Trigonal NaKSe from first principles

NaKSe was built from NaHSe (R-3m) by replacing H by K.

How was it computed?
The geometry is from HSE06 (VASP, 520 eV cutoff) under symmetry constraints. Values from r2SCAN (VASP) and the machine-learned potential MACE-MPA-0 follow a separate relaxation.

Computing times, on virtual CPUs of a shared Intel Xeon server
Method | k-points | One run
HSE06 (VASP) | 5×5×5 | not given
r2SCAN (VASP) | 5×5×5 | not given
SCAN (GPAW) | 5×5×5 | 5.8 min on 2 CPUs
mTASK (VASP) | 5×5×5 | not given
SCAN0 (VASP) | 4×4×4 | not given
MACE-MPA-0 | n/a | under 1 s on 1 CPU
One run is the wall time to compute the 6-atom cell from scratch, at fixed geometry with those k-points, plus any analysis of its bands, orbitals and charges, which differs between methods. Semilocal runs correct the energies, forces and stresses of HSE06 (VASP) and SCAN0 (VASP) for a coarse k-mesh, and a single run's time leaves them out.

An atom moved by 1.4 Å as the cell relaxed, so its bonds may not be those that it was built with. The cell's proportions changed by 28% as it relaxed. A machine-learned potential finds that this structure, once disturbed, distorts and gains at least 378 meV per atom.

Where are the atoms?
{"space_group": "R-3m (No. 166, hexagonal axes)", "abc_angstrom": [5.245, 5.245, 26.408], "angles": [90, 90, 120], "sites": [["K", "6c", 0, 0, 0.1178], ["Na", "3a", 0, 0, 0], ["Na", "3b", 0, 0, 0.5], ["Se", "6c", 0, 0, 0.2404]]}

What does the calculation predict?
Property | HSE06 | r2SCAN | MACE-MPA-0
Band gap (eV) | 2.21 | 1.99 | n/a
Formation energy (eV/atom) | −0.742 | −0.833 | −0.673
Volume per atom (Å³) | 34.95 | 34.47 | 35.34
Harmonic-mean electron mass (m_e) | n/a | 0.290 | n/a

In HSE06 the conduction edge is mainly Na s and Se s. mTASK in the program VASP disagrees on the band gap, giving 5.23 eV. SCAN0 typically makes a semiconductor's gap 0.7 eV too wide. The hybrid SCAN0 in the program VASP disagrees on the band gap, giving 3.24 eV.

What has been measured?
A sample of this composition has been made, with a cell that fits Pnma (Hippler et al., 1989).

What is known of its stability?
At 0 K, PBEsol in the program VASP finds it unstable against strain.